Relaxed structures: MgBi2O5

Hydrostatic pressure was applied to MgBi2O5. The atoms and the lattice relaxed at each pressure.

MgBi2O5 (Cmcm), unstable to distortion according to a learned potential, relaxed in PBEsol (VASP):
{"group": "Cmcm", "cell": {"a": 4.263, "b": 10.736, "c": 10.838}, "sites": [["Bi", "8f", 0, 0.139, 0.0712], ["Mg", "4c", 0, 0.1875, 0.75], ["O", "4c", 0, 0.2435, 0.25], ["O", "8f", 0, 0.0554, 0.6149], ["O", "8f", 0, 0.3088, 0.5819]]}

MgBi2O5 (Cmcm), at 3 GPa, relaxed in PBEsol (VASP):
{"group": "Cmcm", "cell": {"a": 4.235, "b": 10.61, "c": 10.729}, "sites": [["Bi", "8f", 0, 0.1391, 0.0718], ["Mg", "4c", 0, 0.1885, 0.75], ["O", "4c", 0, 0.2471, 0.25], ["O", "8f", 0, 0.0559, 0.6158], ["O", "8f", 0, 0.311, 0.5829]]}

MgBi2O5 (Cmcm), at 6 GPa, relaxed in PBEsol (VASP):
{"group": "Cmcm", "cell": {"a": 4.213, "b": 10.493, "c": 10.628}, "sites": [["Bi", "8f", 0, 0.1393, 0.0723], ["Mg", "4c", 0, 0.1895, 0.75], ["O", "4c", 0, 0.2505, 0.25], ["O", "8f", 0, 0.0564, 0.6165], ["O", "8f", 0, 0.3131, 0.5837]]}

MgBi2O5 (Cmcm), at 9 GPa, relaxed in PBEsol (VASP):
{"group": "Cmcm", "cell": {"a": 4.195, "b": 10.387, "c": 10.532}, "sites": [["Bi", "8f", 0, 0.1396, 0.0728], ["Mg", "4c", 0, 0.1905, 0.75], ["O", "4c", 0, 0.2539, 0.25], ["O", "8f", 0, 0.0568, 0.6172], ["O", "8f", 0, 0.315, 0.5844]]}
